Computed properties of Zr8Au4Zn3Hg (Immm)

Zr8Au4Zn3Hg was modelled from Zr2AuZn (I4/mmm) by replacing 25% of the Zn by Hg in an ordered pattern.

Method
VASP relaxed the cell in PBEsol, with PBE PAW potentials (Zn, Zr_sv, Au, Hg), a 450 eV cutoff, Gaussian smearing of 0.1 eV. A copy was also relaxed with the machine-learned potential PET-OMAD-S.

Computing times, on virtual CPUs of a shared Intel Xeon server
Method | k-points | One run
PBEsol (VASP) | 8×8×8 | 3.7 min on 12 CPUs
PET-OMAD-S | n/a | under 1 s on 1 CPU
One run is the wall time to compute the 16-atom cell from scratch, at fixed geometry with those k-points, plus any analysis of its bands, orbitals and charges, which differs between methods.

The density of states is a broadened average over interpolated bands, and can be 20% or more from the value at the Fermi level itself. The k-mesh alone can make changes of about 3% in the density of states, so its trend here is hardly resolved.

Structure
The crystal is orthorhombic (Immm). Its primitive cell in POSCAR format:
Zr8Au4Zn3Hg
1.0
4.2631 4.2631 0
-2.0971 6.3602 4.1416
2.0971 -6.3602 4.1416
Hg Zn Zr Au
1 3 8 4
Direct
0 0.5 0.5
0.2546 0.7454 0.2546
0.5 0 0
0.7454 0.2546 0.7454
0.126 0.3709 0.119
0.3779 0.6291 0.881
0.6221 0.881 0.6291
0.874 0.119 0.3709
0.3779 0.119 0.3709
0.6221 0.3709 0.119
0.874 0.6291 0.881
0.126 0.881 0.6291
0 0 0
0.2516 0.2484 0.7516
0.5 0.5 0.5
0.7484 0.7516 0.2484

Properties
Property | Method and value
Formation energy (eV/atom) | PBEsol gives −0.408, PET-OMAD-S gives −0.410
Volume per atom (Å³) | PBEsol gives 18.67, PET-OMAD-S gives 18.65
Bulk modulus (GPa) | PET-OMAD-S gives 116
Density of states within 0.4 eV of E_F (states/eV per atom) | PBEsol gives 0.92

It has no band gap in PBEsol, and the states at the Fermi level are mainly Zr d.

Stability
At 0 K, PET-OMAD-S finds no imaginary vibration in a supercell of 32 atoms.